Magnetic moments of Mn3SnO8 (P63mc)

The starting structure is Materials Project mp-753706.

Method
VASP relaxed the atoms and the lattice in PBE+U, with PBE PAW potentials (O, Mn_pv, Sn_d), a 520 eV cutoff, Gaussian smearing of 0.05 eV, U = 3.9 eV on Mn d and 5×5×3 k-points along the computed cell's own vectors. r2SCAN was run once at that geometry, with no U, from the same starting spins. The spins are collinear and spin–orbit coupling is left out, so no moment has an orbital part. An atom's moment is the part within a sphere round it, so the atoms' moments needn't add up to the cell's. In a test, such moments on V to Ni lay typically 0.2 to 0.4 μB from measured ordered moments. In a test, a search of spin orders like the one below ended with antiparallel spins for three in four known antiferromagnets, and with parallel ones for seven in eight ferromagnets.

Computing times, on virtual CPUs of a shared Intel Xeon server
Method | k-points | Work | Runs | Total CPU time
PBE+U (VASP) | 5×5×3 | 1 cell of 24 atoms, relaxed | 4 | 98 min
r2SCAN (VASP) | 5×5×3 | 1 cell of 24 atoms, fixed geometry | 1 | 43 min
A total includes any relaxation, mostly from another method's geometry, and further runs for band edges, spin states, other properties or references, whose cells and meshes can differ.

The PBE+U formation energy is against the pure elements, each relaxed by the same method but with no U on Mn. It includes the fitted corrections of Wang et al. (2021) that the Materials Project uses: −0.687 eV for each O and −1.668 eV for each Mn. In a test on known compounds, such values lay typically 0.05 eV per atom from measured enthalpies, and over 0.18 in one case of ten. It doesn't show whether the crystal is stable against other compounds.

Structure
The crystal is hexagonal (P63mc). Its 24-atom cell in JSON:
{"lattice_angstrom": [[5.8212, 0.0, 0.0], [-2.9106, 5.0413, 0.0], [0.0, 0.0, 9.4263]], "species": ["O", "O", "O", "O", "O", "O", "O", "O", "O", "O", "O", "O", "O", "O", "O", "O", "Mn", "Mn", "Mn", "Mn", "Mn", "Mn", "Sn", "Sn"], "fractional": [[0.8414, 0.6827, 0.1046], [0.5172, 0.4828, 0.8294], [0.6667, 0.3333, 0.6094], [0.0, 0.0, 0.813], [0.0, 0.0, 0.313], [0.3173, 0.1586, 0.1046], [0.9656, 0.4828, 0.8294], [0.5172, 0.0344, 0.8294], [0.1586, 0.8414, 0.6046], [0.8414, 0.1586, 0.1046], [0.4828, 0.9656, 0.3294], [0.0344, 0.5172, 0.3294], [0.3333, 0.6667, 0.1094], [0.6827, 0.8414, 0.6046], [0.4828, 0.5172, 0.3294], [0.1586, 0.3173, 0.6046], [0.8323, 0.6645, 0.7134], [0.3355, 0.1677, 0.7134], [0.8323, 0.1677, 0.7134], [0.1677, 0.8323, 0.2134], [0.6645, 0.8323, 0.2134], [0.1677, 0.3355, 0.2134], [0.6667, 0.3333, 0.9932], [0.3333, 0.6667, 0.4932]]}

Spin moments in μB, in the same order of atoms:
PBE+U: −0.02 −0.12 −0.12 −0.11 −0.11 −0.02 −0.12 −0.12 −0.02 −0.02 −0.12 −0.12 −0.12 −0.02 −0.12 −0.02 3.18 3.18 3.18 3.18 3.18 3.18 0.04 0.04
r2SCAN: 0.04 −0.04 −0.03 −0.01 −0.01 0.04 −0.04 −0.04 0.04 0.04 −0.04 −0.04 −0.03 0.04 −0.04 0.04 2.94 2.94 2.94 2.94 2.94 2.94 0.04 0.04

Results
Property | Method and value
Net spin moment of the 24-atom cell | PBE+U gives 18.00 μB, r2SCAN gives 18.00 μB
Formation energy | PBE+U gives −1.840 eV/atom
Volume | PBE+U gives 11.53 Å³ per atom

In PBE+U the state given has parallel spins, and a gap at the computed k-points. Its spins started with sizes of 5 μB on Mn. The crystal was first relaxed from a start with parallel spins, and two other patterns of signs were then tried at that geometry. The first state is the one given. The nearest other had antiparallel spins that cancel, and lay 3 meV per atom of Mn above it. So small a difference leaves the true order open. The relaxation kept the symmetry of the atoms and their starting spins. Any distortions of under 0.02 Å were then averaged out.